La2CdZnP2O2 (P-4m2)

This crystal was built from La2CdZnAs2O2 (P-4m2) by replacing As by P.

How was it computed?
VASP relaxed the cell in PBEsol, with PBE PAW potentials (O, P, Zn, Cd, La), a 520 eV cutoff, Gaussian smearing of 0.02 eV, at least 30 steps in each loop of a response to a field. A copy was also relaxed with the hybrid HSE06 (VASP) and the machine-learned potential MACE-MPA-0.

Computing times, on virtual CPUs of a shared Intel Xeon server
Method | k-points | One run
PBEsol (VASP) | 7×7×3 | 91 s on 1 CPU
sX-LDA (VASP) | 4×4×2 | 8.8 min on 6 CPUs
HSE06 (VASP) | 4×4×2 | 4.7 min on 16 CPUs
MACE-MPA-0 | n/a | under 1 s on 1 CPU
One run is the wall time to compute the 8-atom cell from scratch, at fixed geometry with those k-points, plus any analysis of its bands, orbitals and charges, which differs between methods. Semilocal runs correct the energies, forces and stresses of HSE06 (VASP) for a coarse k-mesh, and a single run's time leaves them out.

The formation energy's elemental references include orthorhombic P. The HSE06 k-mesh is coarse, which can put its gap about 0.05 eV off.

Where are the atoms?
The crystal is tetragonal (P-4m2). Its primitive cell in JSON:
{"lattice_angstrom": [[4.0679, 0.0, 0.0], [0.0, 4.0679, 0.0], [0.0, 0.0, 8.8628]], "species": ["O", "O", "Zn", "P", "P", "Cd", "La", "La"], "fractional": [[0.5, 0.5, 0.5], [0.0, 0.0, 0.5], [0.5, 0.5, 0.0], [0.0, 0.5, 0.8214], [0.5, 0.0, 0.1786], [0.0, 0.0, 0.0], [0.0, 0.5, 0.3642], [0.5, 0.0, 0.6358]]}

What does the calculation predict?
Band gap (eV): PBEsol gives 0.86, HSE06 gives 1.84
Formation energy (eV/atom): PBEsol gives −1.869, HSE06 gives −1.957, MACE-MPA-0 gives −1.906
Volume per atom (Å³): PBEsol gives 18.33, HSE06 gives 19.09, MACE-MPA-0 gives 19.00
Bulk modulus (GPa): PBEsol gives 78, MACE-MPA-0 gives 74

In PBEsol the gap is direct; the valence edge is mainly P p. PBEsol+D3(BJ) in the program GPAW has no result, as it didn't converge within the allowed steps.

What is known of its stability?
At 0 K, PBEsol finds no imaginary vibration at the zone centre.